Relaxed structures: RbCl2F

A uniaxial stress strained RbCl2F along [100]. Positive strain is tensile. Indices refer to the conventional cell of the ordered crystal (P4/mmm). The atoms and the rest of the lattice relaxed, so that the only stress is the imposed one.

RbCl2F (P4/mmm), relaxed in BEEF-vdW (VASP):
{"group": "P4/mmm", "cell": {"a": 4.052, "c": 7.128}, "sites": [["Cl", "2h", 0.5, 0.5, 0.3545], ["F", "1c", 0.5, 0.5, 0], ["Rb", "1a", 0, 0, 0]]}

RbCl2F (P4/mmm), relaxed in LDA (GPAW):
{"group": "P4/mmm", "cell": {"a": 3.815, "c": 6.684}, "sites": [["Cl", "2h", 0.5, 0.5, 0.3451], ["F", "1c", 0.5, 0.5, 0], ["Rb", "1a", 0, 0, 0]]}

RbCl2F (P4/mmm), relaxed in SCAN (GPAW):
{"group": "P4/mmm", "cell": {"a": 3.926, "c": 6.883}, "sites": [["Cl", "2h", 0.5, 0.5, 0.349], ["F", "1c", 0.5, 0.5, 0], ["Rb", "1a", 0, 0, 0]]}

RbCl2F (P4/mmm), relaxed in B3LYP (our DFT code):
{"group": "P4/mmm", "cell": {"a": 4.032, "c": 7.123}, "sites": [["Cl", "2h", 0.5, 0.5, 0.3554], ["F", "1c", 0.5, 0.5, 0], ["Rb", "1a", 0, 0, 0]]}

RbCl2F (P4/mmm), relaxed in vdW-DF-C09 (SIESTA):
{"group": "P4/mmm", "cell": {"a": 3.884, "c": 6.841}, "sites": [["Cl", "2h", 0.5, 0.5, 0.3455], ["F", "1c", 0.5, 0.5, 0], ["Rb", "1a", 0, 0, 0]]}

RbCl2F (P4/mmm), -0.5% uniaxial strain along [100], relaxed in HSE06 (our DFT code):
{"group": "Pmmm", "cell": {"a": 3.971, "b": 3.999, "c": 7.01}, "sites": [["Cl", "2t", 0.5, 0.5, 0.3554], ["F", "1f", 0.5, 0.5, 0], ["Rb", "1a", 0, 0, 0]]}

RbCl2F (P4/mmm), -0.5% uniaxial strain along [100], relaxed in PBEsol (our DFT code):
{"group": "Pmmm", "cell": {"a": 3.932, "b": 3.96, "c": 6.812}, "sites": [["Cl", "2t", 0.5, 0.5, 0.3478], ["F", "1f", 0.5, 0.5, 0], ["Rb", "1a", 0, 0, 0]]}

RbCl2F (P4/mmm), -0.5% uniaxial strain along [100], relaxed in r2SCAN (our DFT code):
{"group": "Pmmm", "cell": {"a": 3.93, "b": 3.959, "c": 6.914}, "sites": [["Cl", "2t", 0.5, 0.5, 0.3505], ["F", "1f", 0.5, 0.5, 0], ["Rb", "1a", 0, 0, 0]]}

RbCl2F (P4/mmm), -0.5% uniaxial strain along [100], relaxed in BEEF-vdW (VASP):
{"group": "Pmmm", "cell": {"a": 4.032, "b": 4.059, "c": 7.131}, "sites": [["Cl", "2t", 0.5, 0.5, 0.3546], ["F", "1f", 0.5, 0.5, 0], ["Rb", "1a", 0, 0, 0]]}

RbCl2F (P4/mmm), -0.5% uniaxial strain along [100], relaxed in LDA (GPAW):
{"group": "Pmmm", "cell": {"a": 3.796, "b": 3.826, "c": 6.685}, "sites": [["Cl", "2t", 0.5, 0.5, 0.3451], ["F", "1f", 0.5, 0.5, 0], ["Rb", "1a", 0, 0, 0]]}

RbCl2F (P4/mmm), -0.5% uniaxial strain along [100], relaxed in SCAN (GPAW):
{"group": "Pmmm", "cell": {"a": 3.906, "b": 3.935, "c": 6.885}, "sites": [["Cl", "2t", 0.5, 0.5, 0.349], ["F", "1f", 0.5, 0.5, 0], ["Rb", "1a", 0, 0, 0]]}

RbCl2F (P4/mmm), -0.5% uniaxial strain along [100], relaxed in B3LYP (our DFT code):
{"group": "Pmmm", "cell": {"a": 4.011, "b": 4.039, "c": 7.126}, "sites": [["Cl", "2t", 0.5, 0.5, 0.3555], ["F", "1f", 0.5, 0.5, 0], ["Rb", "1a", 0, 0, 0]]}

RbCl2F (P4/mmm), -0.5% uniaxial strain along [100], relaxed in vdW-DF-C09 (SIESTA):
{"group": "Pmmm", "cell": {"a": 3.864, "b": 3.893, "c": 6.841}, "sites": [["Cl", "2t", 0.5, 0.5, 0.3455], ["F", "1f", 0.5, 0.5, 0], ["Rb", "1a", 0, 0, 0]]}

RbCl2F (P4/mmm), +0.5% uniaxial strain along [100], relaxed in HSE06 (our DFT code):
{"group": "Pmmm", "cell": {"a": 3.985, "b": 4.011, "c": 7.006}, "sites": [["Cl", "2t", 0.5, 0.5, 0.3552], ["F", "1f", 0.5, 0.5, 0], ["Rb", "1a", 0, 0, 0]]}

RbCl2F (P4/mmm), +0.5% uniaxial strain along [100], relaxed in PBEsol (our DFT code):
{"group": "Pmmm", "cell": {"a": 3.944, "b": 3.971, "c": 6.809}, "sites": [["Cl", "2t", 0.5, 0.5, 0.3477], ["F", "1f", 0.5, 0.5, 0], ["Rb", "1a", 0, 0, 0]]}

RbCl2F (P4/mmm), +0.5% uniaxial strain along [100], relaxed in r2SCAN (our DFT code):
{"group": "Pmmm", "cell": {"a": 3.941, "b": 3.969, "c": 6.911}, "sites": [["Cl", "2t", 0.5, 0.5, 0.3504], ["F", "1f", 0.5, 0.5, 0], ["Rb", "1a", 0, 0, 0]]}

RbCl2F (P4/mmm), +0.5% uniaxial strain along [100], relaxed in BEEF-vdW (VASP):
{"group": "Pmmm", "cell": {"a": 4.046, "b": 4.073, "c": 7.126}, "sites": [["Cl", "2t", 0.5, 0.5, 0.3545], ["F", "1f", 0.5, 0.5, 0], ["Rb", "1a", 0, 0, 0]]}

RbCl2F (P4/mmm), +0.5% uniaxial strain along [100], relaxed in LDA (GPAW):
{"group": "Pmmm", "cell": {"a": 3.805, "b": 3.834, "c": 6.683}, "sites": [["Cl", "2t", 0.5, 0.5, 0.345], ["F", "1f", 0.5, 0.5, 0], ["Rb", "1a", 0, 0, 0]]}

RbCl2F (P4/mmm), +0.5% uniaxial strain along [100], relaxed in SCAN (GPAW):
{"group": "Pmmm", "cell": {"a": 3.917, "b": 3.945, "c": 6.882}, "sites": [["Cl", "2t", 0.5, 0.5, 0.3489], ["F", "1f", 0.5, 0.5, 0], ["Rb", "1a", 0, 0, 0]]}

RbCl2F (P4/mmm), +0.5% uniaxial strain along [100], relaxed in B3LYP (our DFT code):
{"group": "Pmmm", "cell": {"a": 4.025, "b": 4.052, "c": 7.12}, "sites": [["Cl", "2t", 0.5, 0.5, 0.3553], ["F", "1f", 0.5, 0.5, 0], ["Rb", "1a", 0, 0, 0]]}

RbCl2F (P4/mmm), +0.5% uniaxial strain along [100], relaxed in vdW-DF-C09 (SIESTA):
{"group": "Pmmm", "cell": {"a": 3.874, "b": 3.903, "c": 6.84}, "sites": [["Cl", "2t", 0.5, 0.5, 0.3454], ["F", "1f", 0.5, 0.5, 0], ["Rb", "1a", 0, 0, 0]]}

RbCl2F (P4/mmm), +1% uniaxial strain along [100], relaxed in HSE06 (our DFT code):
{"group": "Pmmm", "cell": {"a": 3.978, "b": 4.031, "c": 7.003}, "sites": [["Cl", "2t", 0.5, 0.5, 0.3551], ["F", "1f", 0.5, 0.5, 0], ["Rb", "1a", 0, 0, 0]]}

RbCl2F (P4/mmm), +1% uniaxial strain along [100], relaxed in PBEsol (our DFT code):
{"group": "Pmmm", "cell": {"a": 3.936, "b": 3.991, "c": 6.808}, "sites": [["Cl", "2t", 0.5, 0.5, 0.3476], ["F", "1f", 0.5, 0.5, 0], ["Rb", "1a", 0, 0, 0]]}

RbCl2F (P4/mmm), +1% uniaxial strain along [100], relaxed in r2SCAN (our DFT code):
{"group": "Pmmm", "cell": {"a": 3.933, "b": 3.989, "c": 6.909}, "sites": [["Cl", "2t", 0.5, 0.5, 0.3503], ["F", "1f", 0.5, 0.5, 0], ["Rb", "1a", 0, 0, 0]]}

RbCl2F (P4/mmm), +1% uniaxial strain along [100], relaxed in BEEF-vdW (VASP):
{"group": "Pmmm", "cell": {"a": 4.039, "b": 4.093, "c": 7.123}, "sites": [["Cl", "2t", 0.5, 0.5, 0.3544], ["F", "1f", 0.5, 0.5, 0], ["Rb", "1a", 0, 0, 0]]}

RbCl2F (P4/mmm), +1% uniaxial strain along [100], relaxed in LDA (GPAW):
{"group": "Pmmm", "cell": {"a": 3.794, "b": 3.853, "c": 6.682}, "sites": [["Cl", "2t", 0.5, 0.5, 0.345], ["F", "1f", 0.5, 0.5, 0], ["Rb", "1a", 0, 0, 0]]}

RbCl2F (P4/mmm), +1% uniaxial strain along [100], relaxed in SCAN (GPAW):
{"group": "Pmmm", "cell": {"a": 3.908, "b": 3.965, "c": 6.88}, "sites": [["Cl", "2t", 0.5, 0.5, 0.3489], ["F", "1f", 0.5, 0.5, 0], ["Rb", "1a", 0, 0, 0]]}

RbCl2F (P4/mmm), +1% uniaxial strain along [100], relaxed in B3LYP (our DFT code):
{"group": "Pmmm", "cell": {"a": 4.019, "b": 4.072, "c": 7.118}, "sites": [["Cl", "2t", 0.5, 0.5, 0.3552], ["F", "1f", 0.5, 0.5, 0], ["Rb", "1a", 0, 0, 0]]}

RbCl2F (P4/mmm), +1% uniaxial strain along [100], relaxed in vdW-DF-C09 (SIESTA):
{"group": "Pmmm", "cell": {"a": 3.864, "b": 3.922, "c": 6.839}, "sites": [["Cl", "2t", 0.5, 0.5, 0.3454], ["F", "1f", 0.5, 0.5, 0], ["Rb", "1a", 0, 0, 0]]}

RbCl2F (P4/mmm), +1% uniaxial strain along [100], other dimensions held, relaxed in HSE06 (our DFT code):
{"group": "Pmmm", "cell": {"a": 3.991, "b": 4.031, "c": 7.011}, "sites": [["Cl", "2t", 0.5, 0.5, 0.3553], ["F", "1f", 0.5, 0.5, 0], ["Rb", "1a", 0, 0, 0]]}

RbCl2F (P4/mmm), +1% uniaxial strain along [100], other dimensions held, relaxed in PBEsol (our DFT code):
{"group": "Pmmm", "cell": {"a": 3.952, "b": 3.991, "c": 6.811}, "sites": [["Cl", "2t", 0.5, 0.5, 0.3476], ["F", "1f", 0.5, 0.5, 0], ["Rb", "1a", 0, 0, 0]]}

RbCl2F (P4/mmm), +1% uniaxial strain along [100], other dimensions held, relaxed in r2SCAN (our DFT code):
{"group": "Pmmm", "cell": {"a": 3.95, "b": 3.989, "c": 6.913}, "sites": [["Cl", "2t", 0.5, 0.5, 0.3504], ["F", "1f", 0.5, 0.5, 0], ["Rb", "1a", 0, 0, 0]]}

RbCl2F (P4/mmm), +1% uniaxial strain along [100], other dimensions held, relaxed in BEEF-vdW (VASP):
{"group": "Pmmm", "cell": {"a": 4.052, "b": 4.093, "c": 7.126}, "sites": [["Cl", "2t", 0.5, 0.5, 0.3544], ["F", "1f", 0.5, 0.5, 0], ["Rb", "1a", 0, 0, 0]]}

RbCl2F (P4/mmm), +1% uniaxial strain along [100], other dimensions held, relaxed in LDA (GPAW):
{"group": "Pmmm", "cell": {"a": 3.815, "b": 3.853, "c": 6.684}, "sites": [["Cl", "2t", 0.5, 0.5, 0.345], ["F", "1f", 0.5, 0.5, 0], ["Rb", "1a", 0, 0, 0]]}

RbCl2F (P4/mmm), +1% uniaxial strain along [100], other dimensions held, relaxed in SCAN (GPAW):
{"group": "Pmmm", "cell": {"a": 3.926, "b": 3.965, "c": 6.883}, "sites": [["Cl", "2t", 0.5, 0.5, 0.3489], ["F", "1f", 0.5, 0.5, 0], ["Rb", "1a", 0, 0, 0]]}

RbCl2F (P4/mmm), +1% uniaxial strain along [100], other dimensions held, relaxed in B3LYP (our DFT code):
{"group": "Pmmm", "cell": {"a": 4.032, "b": 4.072, "c": 7.124}, "sites": [["Cl", "2t", 0.5, 0.5, 0.3554], ["F", "1f", 0.5, 0.5, 0], ["Rb", "1a", 0, 0, 0]]}

RbCl2F (P4/mmm), +1% uniaxial strain along [100], other dimensions held, relaxed in vdW-DF-C09 (SIESTA):
{"group": "Pmmm", "cell": {"a": 3.883, "b": 3.922, "c": 6.841}, "sites": [["Cl", "2t", 0.5, 0.5, 0.3453], ["F", "1f", 0.5, 0.5, 0], ["Rb", "1a", 0, 0, 0]]}
